Relaxed structures: CoNi5

In CoNi5, every Co atom was replaced by Mn, Fe or Pt. Each began in the structure of CoNi5, and the atoms and the lattice relaxed within its symmetry.

CoNi5 (P4/mmm), spin-polarized, relaxed in optB88-vdW (VASP):
{"group": "P4/mmm", "cell": {"a": 2.473, "c": 10.59}, "sites": [["Co", "1a", 0, 0, 0], ["Ni", "1d", 0.5, 0.5, 0.5], ["Ni", "2g", 0, 0, 0.3341], ["Ni", "2h", 0.5, 0.5, 0.1653]]}

CoNi5 (P4/mmm), spin-polarized, relaxed in r2SCAN-L (VASP):
{"group": "P4/mmm", "cell": {"a": 2.462, "c": 10.564}, "sites": [["Co", "1a", 0, 0, 0], ["Ni", "1d", 0.5, 0.5, 0.5], ["Ni", "2g", 0, 0, 0.3345], ["Ni", "2h", 0.5, 0.5, 0.1662]]}

CoNi5 (P4/mmm), spin-polarized, relaxed in HSEsol (our DFT code):
{"group": "P4/mmm", "cell": {"a": 2.49, "c": 10.236}, "sites": [["Co", "1a", 0, 0, 0], ["Ni", "1d", 0.5, 0.5, 0.5], ["Ni", "2g", 0, 0, 0.3324], ["Ni", "2h", 0.5, 0.5, 0.1684]]}

FeNi5 (P4/mmm), spin-polarized, relaxed in optB88-vdW (VASP):
{"group": "P4/mmm", "cell": {"a": 2.487, "c": 10.61}, "sites": [["Fe", "1a", 0, 0, 0], ["Ni", "1d", 0.5, 0.5, 0.5], ["Ni", "2g", 0, 0, 0.3359], ["Ni", "2h", 0.5, 0.5, 0.168]]}

FeNi5 (P4/mmm), spin-polarized, relaxed in r2SCAN-L (VASP):
{"group": "P4/mmm", "cell": {"a": 2.48, "c": 10.569}, "sites": [["Fe", "1a", 0, 0, 0], ["Ni", "1d", 0.5, 0.5, 0.5], ["Ni", "2g", 0, 0, 0.3363], ["Ni", "2h", 0.5, 0.5, 0.1694]]}

FeNi5 (P4/mmm), spin-polarized, relaxed in HSEsol (our DFT code):
{"group": "P4/mmm", "cell": {"a": 2.504, "c": 10.278}, "sites": [["Fe", "1a", 0, 0, 0], ["Ni", "1d", 0.5, 0.5, 0.5], ["Ni", "2g", 0, 0, 0.3345], ["Ni", "2h", 0.5, 0.5, 0.1721]]}

PtNi5 (P4/mmm), spin-polarized, relaxed in HSEsol (our DFT code):
{"group": "P4/mmm", "cell": {"a": 2.592, "c": 10.251}, "sites": [["Ni", "1d", 0.5, 0.5, 0.5], ["Ni", "2g", 0, 0, 0.3415], ["Ni", "2h", 0.5, 0.5, 0.1817], ["Pt", "1a", 0, 0, 0]]}

PtNi5 (P4/mmm), held on the lattice of CoNi5, spin-polarized, relaxed in r2SCAN (our DFT code):
{"group": "P4/mmm", "cell": {"a": 2.453, "c": 10.523}, "sites": [["Ni", "1d", 0.5, 0.5, 0.5], ["Ni", "2g", 0, 0, 0.3415], ["Ni", "2h", 0.5, 0.5, 0.1833], ["Pt", "1a", 0, 0, 0]]}

PtNi5 (P4/mmm), held on the lattice of CoNi5, spin-polarized, relaxed in PBEsol (our DFT code):
{"group": "P4/mmm", "cell": {"a": 2.442, "c": 10.444}, "sites": [["Ni", "1d", 0.5, 0.5, 0.5], ["Ni", "2g", 0, 0, 0.3418], ["Ni", "2h", 0.5, 0.5, 0.183], ["Pt", "1a", 0, 0, 0]]}
